Relaxed structures: HfC

The outermost plane of Hf on both faces of a (001) film of HfC was replaced by Ti, Zr or Nb. The film has 12 atoms in its cell. They relaxed, at the in-plane lattice that an earlier step gave it.

A (001) film of HfC, about 14 Å thick, relaxed in PBEsol (GPAW):
12
Lattice="3.2592 0 0 0 3.2592 0 0 0 24.5126" pbc="T T F"
C 0 0 6.466
Hf 1.63 1.63 6.564
Hf 0 0 8.815
C 1.63 1.63 8.775
C 0 0 11.091
Hf 1.63 1.63 11.105
Hf 0 0 13.407
C 1.63 1.63 13.422
C 0 0 15.737
Hf 1.63 1.63 15.698
Hf 0 0 17.949
C 1.63 1.63 18.047

A (001) film of HfC, about 14 Å thick, with Ti for the outermost Hf, relaxed in PBEsol (GPAW):
12
Lattice="3.2592 0 0 0 3.2592 0 0 0 24.5458" pbc="T T F"
C 0 0 6.577
Ti 1.63 1.63 6.713
Hf 0 0 8.828
C 1.63 1.63 8.781
C 0 0 11.108
Hf 1.63 1.63 11.122
Hf 0 0 13.424
C 1.63 1.63 13.437
Hf 1.63 1.63 15.717
C 0 0 15.765
Ti 0 0 17.833
C 1.63 1.63 17.969

A (001) film of HfC, about 14 Å thick, with Zr for the outermost Hf, relaxed in PBEsol (GPAW):
12
Lattice="3.2592 0 0 0 3.2592 0 0 0 24.5458" pbc="T T F"
C 0 0 6.487
Zr 1.63 1.63 6.563
Hf 0 0 8.828
C 1.63 1.63 8.793
C 0 0 11.109
Hf 1.63 1.63 11.122
Hf 0 0 13.424
C 1.63 1.63 13.437
Hf 1.63 1.63 15.718
C 0 0 15.753
Zr 0 0 17.983
C 1.63 1.63 18.059

A (001) film of HfC, about 14 Å thick, with Nb for the outermost Hf, relaxed in PBEsol (GPAW):
12
Lattice="3.2592 0 0 0 3.2592 0 0 0 24.5458" pbc="T T F"
C 0 0 6.57
Nb 1.63 1.63 6.719
C 1.63 1.63 8.756
Hf 0 0 8.874
C 0 0 11.122
Hf 1.63 1.63 11.135
Hf 0 0 13.411
C 1.63 1.63 13.424
Hf 1.63 1.63 15.672
C 0 0 15.79
Nb 0 0 17.827
C 1.63 1.63 17.976
